Relaxed structures: Mg6ZnO7

Biaxial strain was applied to Mg6ZnO7 in the (110) plane. Positive strain is tensile. Indices refer to the conventional cell of the ordered crystal (I4/mmm). On the cubic axes of the simpler crystal in which Mg and Zn aren't told apart, (110) is of the type {100}. The atoms and the rest of the lattice relaxed, so that the only stress is the imposed one.

Mg6ZnO7 (I4/mmm), +0.8% biaxial strain in the (110) plane, relaxed in r2SCAN (VASP):
{"group": "Fmmm", "cell": {"a": 4.186, "b": 4.242, "c": 29.691}, "sites": [["Mg", "8i", 0, 0, 0.1434], ["Mg", "8i", 0, 0, 0.2856], ["Mg", "8i", 0, 0, 0.4283], ["O", "4b", 0, 0, 0.5], ["O", "8i", 0, 0, 0.0726], ["O", "8i", 0, 0, 0.2145], ["O", "8i", 0, 0, 0.3567], ["Zn", "4a", 0, 0, 0]]}

Mg6ZnO7 (I4/mmm), +0.8% biaxial strain in the (110) plane, relaxed in PBEsol (VASP):
{"group": "Fmmm", "cell": {"a": 4.198, "b": 4.255, "c": 29.764}, "sites": [["Mg", "8i", 0, 0, 0.1434], ["Mg", "8i", 0, 0, 0.2856], ["Mg", "8i", 0, 0, 0.4286], ["O", "4b", 0, 0, 0.5], ["O", "8i", 0, 0, 0.0724], ["O", "8i", 0, 0, 0.2144], ["O", "8i", 0, 0, 0.3568], ["Zn", "4a", 0, 0, 0]]}

Mg6ZnO7 (I4/mmm), +1.6% biaxial strain in the (110) plane, relaxed in r2SCAN (VASP):
{"group": "Fmmm", "cell": {"a": 4.164, "b": 4.276, "c": 29.927}, "sites": [["Mg", "8i", 0, 0, 0.1435], ["Mg", "8i", 0, 0, 0.2856], ["Mg", "8i", 0, 0, 0.4283], ["O", "4b", 0, 0, 0.5], ["O", "8i", 0, 0, 0.0726], ["O", "8i", 0, 0, 0.2145], ["O", "8i", 0, 0, 0.3567], ["Zn", "4a", 0, 0, 0]]}

Mg6ZnO7 (I4/mmm), +1.6% biaxial strain in the (110) plane, relaxed in PBEsol (VASP):
{"group": "Fmmm", "cell": {"a": 4.176, "b": 4.289, "c": 30.0}, "sites": [["Mg", "8i", 0, 0, 0.1434], ["Mg", "8i", 0, 0, 0.2856], ["Mg", "8i", 0, 0, 0.4286], ["O", "4b", 0, 0, 0.5], ["O", "8i", 0, 0, 0.0724], ["O", "8i", 0, 0, 0.2144], ["O", "8i", 0, 0, 0.3568], ["Zn", "4a", 0, 0, 0]]}

Mg6ZnO7 (I4/mmm), +2.4% biaxial strain in the (110) plane, relaxed in r2SCAN (VASP):
{"group": "Fmmm", "cell": {"a": 4.144, "b": 4.31, "c": 30.163}, "sites": [["Mg", "8i", 0, 0, 0.1435], ["Mg", "8i", 0, 0, 0.2856], ["Mg", "8i", 0, 0, 0.4282], ["O", "4b", 0, 0, 0.5], ["O", "8i", 0, 0, 0.0727], ["O", "8i", 0, 0, 0.2145], ["O", "8i", 0, 0, 0.3566], ["Zn", "4a", 0, 0, 0]]}

Mg6ZnO7 (I4/mmm), +2.4% biaxial strain in the (110) plane, relaxed in PBEsol (VASP):
{"group": "Fmmm", "cell": {"a": 4.156, "b": 4.322, "c": 30.236}, "sites": [["Mg", "8i", 0, 0, 0.1434], ["Mg", "8i", 0, 0, 0.2856], ["Mg", "8i", 0, 0, 0.4285], ["O", "4b", 0, 0, 0.5], ["O", "8i", 0, 0, 0.0724], ["O", "8i", 0, 0, 0.2145], ["O", "8i", 0, 0, 0.3568], ["Zn", "4a", 0, 0, 0]]}

Mg6ZnO7 (I4/mmm), +2.4% biaxial strain in the (110) plane, other dimensions held, relaxed in r2SCAN (VASP):
{"group": "Fmmm", "cell": {"a": 4.208, "b": 4.31, "c": 30.163}, "sites": [["Mg", "8i", 0, 0, 0.1434], ["Mg", "8i", 0, 0, 0.2856], ["Mg", "8i", 0, 0, 0.4283], ["O", "4b", 0, 0, 0.5], ["O", "8i", 0, 0, 0.0725], ["O", "8i", 0, 0, 0.2145], ["O", "8i", 0, 0, 0.3567], ["Zn", "4a", 0, 0, 0]]}

Mg6ZnO7 (I4/mmm), +2.4% biaxial strain in the (110) plane, other dimensions held, relaxed in PBEsol (VASP):
{"group": "Fmmm", "cell": {"a": 4.221, "b": 4.322, "c": 30.236}, "sites": [["Mg", "8i", 0, 0, 0.1433], ["Mg", "8i", 0, 0, 0.2856], ["Mg", "8i", 0, 0, 0.4286], ["O", "4b", 0, 0, 0.5], ["O", "8i", 0, 0, 0.0723], ["O", "8i", 0, 0, 0.2144], ["O", "8i", 0, 0, 0.3568], ["Zn", "4a", 0, 0, 0]]}
